Relaxed structures: MnFeAs

A uniaxial stress strained MnFeAs along [110]. Positive strain is tensile. The atoms and the rest of the lattice relaxed, so that the only stress is the imposed one.

MnFeAs (P4/nmm), -1.5% uniaxial strain along [110], spin-polarized, relaxed in PBE (VASP):
{"group": "Cmme", "cell": {"a": 5.19, "b": 5.278, "c": 5.857}, "sites": [["As", "4g", 0, 0.25, 0.2498], ["Fe", "4a", 0.25, 0, 0], ["Mn", "4g", 0, 0.25, 0.6716]]}

MnFeAs (P4/nmm), +1.5% uniaxial strain along [110], spin-polarized, relaxed in PBE (VASP):
{"group": "Cmme", "cell": {"a": 5.263, "b": 5.348, "c": 5.808}, "sites": [["As", "4g", 0, 0.25, 0.7518], ["Fe", "4a", 0.25, 0, 0], ["Mn", "4g", 0, 0.25, 0.3245]]}

MnFeAs (P4/nmm), +3% uniaxial strain along [110], spin-polarized, relaxed in PBE (VASP):
{"group": "Cmme", "cell": {"a": 5.263, "b": 5.427, "c": 5.78}, "sites": [["As", "4g", 0, 0.25, 0.7529], ["Fe", "4a", 0.25, 0, 0], ["Mn", "4g", 0, 0.25, 0.3223]]}

MnFeAs (P4/nmm), +3% uniaxial strain along [110], other dimensions held, spin-polarized, relaxed in PBE (VASP):
{"group": "Cmme", "cell": {"a": 5.269, "b": 5.427, "c": 5.833}, "sites": [["As", "4g", 0, 0.25, 0.7538], ["Fe", "4a", 0.25, 0, 0], ["Mn", "4g", 0, 0.25, 0.3231]]}
